Relaxed structures: InGa7P5As3

In InGa7P5As3, every Ga atom was replaced by B or Al. Each began in the structure of InGa7P5As3, and the atoms and the lattice relaxed within its symmetry.

InGa7P5As3 (Cm), relaxed in vdW-DF-C09 (SIESTA):
{"group": "Cm", "cell": {"a": 26.104, "b": 3.981, "c": 6.898, "beta": 95.04}, "sites": [["As", "2a", 0.2179, 0, 0.4083], ["As", "2a", 0.3445, 0.5, 0.2815], ["As", "2a", 0.4693, 0.5, 0.6582], ["Ga", "2a", 0.1226, 0, 0.3752], ["Ga", "2a", 0.2497, 0.5, 0.2447], ["Ga", "2a", 0.2531, 0, 0.7559], ["Ga", "2a", 0.3745, 0.5, 0.6313], ["Ga", "2a", 0.3764, 0, 0.1196], ["Ga", "2a", 0.4994, 0.5, 0.0087], ["Ga", "2a", 0.4995, 0, 0.4911], ["In", "2a", 0.1249, 0.5, 0.8726], ["P", "2a", 0.0906, 0, 0.0446], ["P", "2a", 0.0912, 0.5, 0.516], ["P", "2a", 0.2232, 0.5, 0.9054], ["P", "2a", 0.345, 0, 0.7825], ["P", "2a", 0.4682, 0, 0.1546]]}

InB7P5As3 (Cm), relaxed in vdW-DF-C09 (SIESTA):
{"group": "Cm", "cell": {"a": 22.621, "b": 3.378, "c": 5.96, "beta": 95.36}, "sites": [["As", "2a", 0.2178, 0, 0.4029], ["As", "2a", 0.3452, 0.5, 0.2878], ["As", "2a", 0.4698, 0.5, 0.6574], ["B", "2a", 0.1182, 0, 0.371], ["B", "2a", 0.2525, 0.5, 0.2452], ["B", "2a", 0.2602, 0, 0.7539], ["B", "2a", 0.3753, 0, 0.1184], ["B", "2a", 0.3769, 0.5, 0.6353], ["B", "2a", 0.4935, 0.5, 0.0161], ["B", "2a", 0.4976, 0, 0.4824], ["In", "2a", 0.1289, 0.5, 0.8714], ["P", "2a", 0.0801, 0, 0.0695], ["P", "2a", 0.086, 0.5, 0.491], ["P", "2a", 0.2364, 0.5, 0.9098], ["P", "2a", 0.3485, 0, 0.7813], ["P", "2a", 0.4631, 0, 0.1566]]}

InAl7P5As3 (Cm), relaxed in vdW-DF-C09 (SIESTA):
{"group": "Cm", "cell": {"a": 26.137, "b": 3.988, "c": 6.904, "beta": 95.0}, "sites": [["Al", "2a", 0.1229, 0, 0.3753], ["Al", "2a", 0.2497, 0.5, 0.2455], ["Al", "2a", 0.2528, 0, 0.7558], ["Al", "2a", 0.3745, 0.5, 0.6313], ["Al", "2a", 0.3764, 0, 0.12], ["Al", "2a", 0.4993, 0.5, 0.0077], ["Al", "2a", 0.4996, 0, 0.4915], ["As", "2a", 0.2179, 0, 0.4087], ["As", "2a", 0.3445, 0.5, 0.2816], ["As", "2a", 0.4693, 0.5, 0.6579], ["In", "2a", 0.1249, 0.5, 0.8724], ["P", "2a", 0.0904, 0, 0.045], ["P", "2a", 0.0913, 0.5, 0.5146], ["P", "2a", 0.2234, 0.5, 0.9058], ["P", "2a", 0.3448, 0, 0.7825], ["P", "2a", 0.4684, 0, 0.1543]]}

InAl7P5As3 (Cm), held on the lattice of InGa7P5As3, relaxed in PBE (VASP):
{"group": "Cm", "cell": {"a": 26.21, "b": 3.996, "c": 6.927, "beta": 95.05}, "sites": [["Al", "2a", 0.0003, 0.5, 0.5091], ["Al", "2a", 0.0007, 0, 0.9917], ["Al", "2a", 0.1234, 0.5, 0.8805], ["Al", "2a", 0.1256, 0, 0.3683], ["Al", "2a", 0.247, 0.5, 0.2435], ["Al", "2a", 0.2502, 0, 0.7552], ["Al", "2a", 0.3775, 0.5, 0.6253], ["As", "2a", 0.0307, 0, 0.3421], ["As", "2a", 0.1555, 0, 0.7185], ["As", "2a", 0.2821, 0.5, 0.5914], ["In", "2a", 0.3752, 0, 0.1272], ["P", "2a", 0.0316, 0.5, 0.8456], ["P", "2a", 0.1551, 0.5, 0.2173], ["P", "2a", 0.2764, 0, 0.0942], ["P", "2a", 0.4088, 0, 0.4857], ["P", "2a", 0.4098, 0.5, 0.9545]]}

InAl7P5As3 (Cm), held on the lattice of InGa7P5As3, relaxed in vdW-DF-C09 (SIESTA):
{"group": "Cm", "cell": {"a": 26.104, "b": 3.981, "c": 6.898, "beta": 95.04}, "sites": [["Al", "2a", 0.0004, 0.5, 0.5085], ["Al", "2a", 0.0007, 0, 0.9923], ["Al", "2a", 0.1236, 0.5, 0.8801], ["Al", "2a", 0.1255, 0, 0.3687], ["Al", "2a", 0.2472, 0.5, 0.2442], ["Al", "2a", 0.2503, 0, 0.7545], ["Al", "2a", 0.3771, 0.5, 0.6246], ["As", "2a", 0.0307, 0, 0.3421], ["As", "2a", 0.1555, 0, 0.7183], ["As", "2a", 0.282, 0.5, 0.5912], ["In", "2a", 0.3751, 0, 0.1277], ["P", "2a", 0.0317, 0.5, 0.8457], ["P", "2a", 0.1552, 0.5, 0.2175], ["P", "2a", 0.2766, 0, 0.0942], ["P", "2a", 0.4087, 0, 0.4854], ["P", "2a", 0.4095, 0.5, 0.9549]]}
